Relaxed structures: Hf2Ge3SiN8

In Hf2Ge3SiN8, one Ge atom in 6 (3-fold site) was replaced by In or Sb. All runs used one cell of 28 atoms, in which the atoms and the lattice relaxed.

Hf2Ge3SiN8 (Cm), relaxed in r2SCAN:
{"group": "Cm", "cell": {"a": 10.28, "b": 5.955, "c": 6.034, "beta": 124.32}, "sites": [["Ge", "2a", 0.2559, 0, 0.7713], ["Ge", "4b", 0.1273, 0.2531, 0.1263], ["Hf", "2a", 0.0001, 0.5, 0.5005], ["Hf", "2a", 0.3746, 0.5, 0.6281], ["N", "2a", 0.1062, 0, 0.3331], ["N", "2a", 0.1257, 0, 0.8943], ["N", "2a", 0.1261, 0.5, 0.3444], ["N", "2a", 0.1477, 0.5, 0.9241], ["N", "4b", 0.3633, 0.2741, 0.3406], ["N", "4b", 0.3804, 0.2606, 0.8949], ["Si", "2a", 0.3715, 0.5, 0.1308]]}

Hf2Ge3SiN8 (Cm), relaxed in r2SCAN+D3(BJ):
{"group": "Cm", "cell": {"a": 10.25, "b": 5.939, "c": 6.014, "beta": 124.36}, "sites": [["Ge", "2a", 0.2554, 0, 0.7697], ["Ge", "4b", 0.1273, 0.2531, 0.1262], ["Hf", "2a", 0.3746, 0.5, 0.628], ["Hf", "2a", 0.5, 0, 0.5004], ["N", "2a", 0.1071, 0, 0.3351], ["N", "2a", 0.126, 0, 0.8947], ["N", "2a", 0.126, 0.5, 0.3442], ["N", "2a", 0.1475, 0.5, 0.9236], ["N", "4b", 0.3632, 0.2742, 0.3403], ["N", "4b", 0.3805, 0.2607, 0.8954], ["Si", "2a", 0.3715, 0.5, 0.1304]]}

In substituting for Ge (3-fold site) in Hf2Ge3SiN8 (Cm), 1 in 6, spin-polarized, relaxed in r2SCAN:
28
Lattice="0 -5.9928 0 -5.3154 -2.9964 0.0194 -3.5064 0 -9.7908" pbc="T T T"
Ge -7.924 -7.48 -9.163
Hf -5.283 -5.993 -9.175
Ge -7.924 -4.505 -9.163
N -3.39 -5.993 -8.238
N -3.255 -2.996 -7.96
N -6.31 -7.341 -7.879
N -6.31 -4.644 -7.879
Hf -5.283 -2.996 -7.325
Si -7.058 -5.993 -6.701
In -3.529 -5.993 -6.14
N -2.437 -4.314 -5.516
N -2.437 -1.679 -5.516
N -5.565 -5.993 -5.412
N -5.378 -2.996 -5.327
Ge -6.202 -7.488 -4.256
Ge -6.202 -4.497 -4.256
Hf -3.529 -2.996 -4.268
N -1.515 -5.993 -3.093
N -1.718 -2.996 -3.109
N -4.596 -7.621 -2.992
N -4.596 -4.364 -2.992
Hf -3.534 -5.993 -2.427
Si -5.328 -2.996 -1.881
Ge -1.704 -2.996 -1.265
N -0.8 -4.562 -0.683
N -0.8 -1.43 -0.683
N -3.712 -2.996 -0.626
N -3.652 -5.993 -0.439

In substituting for Ge (3-fold site) in Hf2Ge3SiN8 (Cm), 1 in 6, spin-polarized, relaxed in PBEsol:
28
Lattice="0 -6.0026 0 -5.3026 -3.0013 0.0247 -3.4882 0 -9.7726" pbc="T T T"
Ge -7.902 -7.492 -9.147
Hf -5.269 -6.003 -9.148
Ge -7.902 -4.513 -9.147
N -3.373 -6.003 -8.22
N -6.282 -7.354 -7.857
N -6.282 -4.651 -7.857
N -3.237 -3.001 -7.946
Hf -5.259 -3.001 -7.314
Si -7.038 -6.003 -6.683
In -3.514 -6.003 -6.126
N -2.433 -4.322 -5.506
N -2.433 -1.68 -5.506
N -5.551 -6.003 -5.4
N -5.364 -3.001 -5.32
Hf -3.522 -3.001 -4.27
Ge -6.184 -7.5 -4.24
Ge -6.184 -4.506 -4.24
N -1.503 -6.003 -3.08
N -1.71 -3.001 -3.104
N -4.573 -7.634 -2.978
N -4.573 -4.371 -2.978
Hf -3.516 -6.003 -2.432
Si -5.304 -3.001 -1.865
Ge -1.701 -3.001 -1.255
N -0.797 -4.572 -0.674
N -0.797 -1.43 -0.674
N -3.706 -3.001 -0.624
N -3.638 -6.003 -0.447

In substituting for Ge (3-fold site) in Hf2Ge3SiN8 (Cm), 1 in 6, spin-polarized, relaxed in r2SCAN+D3(BJ):
28
Lattice="0 -5.9769 0 -5.2994 -2.9884 0.0208 -3.4932 0 -9.7572" pbc="T T T"
Ge -7.898 -7.46 -9.132
Hf -5.264 -5.977 -9.143
Ge -7.898 -4.494 -9.132
N -3.375 -5.977 -8.209
N -6.29 -7.321 -7.85
N -6.29 -4.633 -7.85
N -3.243 -2.988 -7.933
Hf -5.265 -2.988 -7.301
Si -7.035 -5.977 -6.676
In -3.521 -5.977 -6.119
N -2.429 -4.305 -5.498
N -2.429 -1.672 -5.498
N -5.547 -5.977 -5.392
N -5.364 -2.988 -5.308
Hf -3.517 -2.988 -4.255
Ge -6.182 -7.468 -4.239
Ge -6.182 -4.485 -4.239
N -1.511 -5.977 -3.08
N -1.711 -2.988 -3.096
N -4.583 -7.602 -2.981
N -4.583 -4.352 -2.981
Hf -3.523 -5.977 -2.421
Si -5.31 -2.988 -1.872
Ge -1.702 -2.988 -1.256
N -0.793 -4.549 -0.68
N -0.793 -1.428 -0.68
N -3.694 -2.988 -0.624
N -3.64 -5.977 -0.438

Sb substituting for Ge (3-fold site) in Hf2Ge3SiN8 (Cm), 1 in 6, relaxed in r2SCAN:
28
Lattice="0 -5.9881 0 -5.4012 -2.9941 0.0597 -3.4881 0 -9.6945" pbc="T T T"
Hf -5.311 -5.988 -9.097
Ge -7.974 -7.469 -9.046
Ge -7.974 -4.507 -9.046
N -3.391 -5.988 -8.073
N -3.222 -2.994 -7.896
N -6.351 -7.339 -7.782
N -6.351 -4.638 -7.782
Hf -5.292 -2.994 -7.26
Si -7.12 -5.988 -6.645
Sb -3.506 -5.988 -6.043
N -2.458 -4.335 -5.479
N -2.458 -1.653 -5.479
N -5.748 -5.988 -5.329
N -5.424 -2.994 -5.266
Ge -6.264 -7.493 -4.161
Ge -6.264 -4.484 -4.161
Hf -3.566 -2.994 -4.197
N -1.498 -5.988 -3.055
N -1.73 -2.994 -3.076
N -4.645 -7.61 -2.944
N -4.645 -4.366 -2.944
Hf -3.559 -5.988 -2.411
Si -5.371 -2.994 -1.817
Ge -1.645 -2.994 -1.244
N -0.788 -4.557 -0.639
N -3.844 -2.994 -0.556
N -0.788 -1.431 -0.639
N -3.69 -5.988 -0.428

Sb substituting for Ge (3-fold site) in Hf2Ge3SiN8 (Cm), 1 in 6, relaxed in PBEsol:
28
Lattice="0 -5.9897 0 -5.3798 -2.9948 0.0537 -3.4851 0 -9.7012" pbc="T T T"
Ge -7.955 -7.471 -9.061
Hf -5.305 -5.99 -9.102
Ge -7.955 -4.508 -9.061
N -3.395 -5.99 -8.077
N -3.224 -2.995 -7.898
N -6.332 -7.342 -7.789
N -6.332 -4.637 -7.789
Hf -5.277 -2.995 -7.266
Si -7.101 -5.99 -6.661
Sb -3.509 -5.99 -6.046
N -2.455 -4.328 -5.484
N -2.455 -1.661 -5.484
N -5.696 -5.99 -5.356
N -5.411 -2.995 -5.274
Ge -6.244 -7.494 -4.164
Ge -6.244 -4.486 -4.164
Hf -3.568 -2.995 -4.198
N -1.721 -2.995 -3.091
N -1.499 -5.99 -3.047
N -4.623 -7.61 -2.946
N -4.623 -4.369 -2.946
Hf -3.544 -5.99 -2.416
Si -5.359 -2.995 -1.812
Ge -1.665 -2.995 -1.244
N -0.785 -4.565 -0.645
N -3.807 -2.995 -0.567
N -0.785 -1.424 -0.645
N -3.674 -5.99 -0.435

Sb substituting for Ge (3-fold site) in Hf2Ge3SiN8 (Cm), 1 in 6, relaxed in r2SCAN+D3(BJ):
28
Lattice="0 -5.9694 0 -5.3758 -2.9847 0.0585 -3.4735 0 -9.6744" pbc="T T T"
Hf -5.284 -5.969 -9.077
Ge -7.935 -7.445 -9.031
Ge -7.935 -4.494 -9.031
N -3.365 -5.969 -8.064
N -3.209 -2.985 -7.88
N -6.319 -7.315 -7.764
N -6.319 -4.624 -7.764
Hf -5.265 -2.985 -7.24
Si -7.089 -5.969 -6.632
Sb -3.499 -5.969 -6.039
N -2.452 -4.324 -5.469
N -2.452 -1.645 -5.469
N -5.719 -5.969 -5.317
N -5.407 -2.985 -5.252
Ge -6.238 -7.469 -4.15
Ge -6.238 -4.469 -4.15
Hf -3.551 -2.985 -4.188
N -1.724 -2.985 -3.067
N -1.498 -5.969 -3.045
N -4.627 -7.586 -2.939
N -4.627 -4.352 -2.939
Hf -3.545 -5.969 -2.407
Si -5.35 -2.985 -1.813
Ge -1.656 -2.985 -1.235
N -0.779 -4.543 -0.64
N -3.801 -2.985 -0.561
N -0.779 -1.426 -0.64
N -3.671 -5.969 -0.427
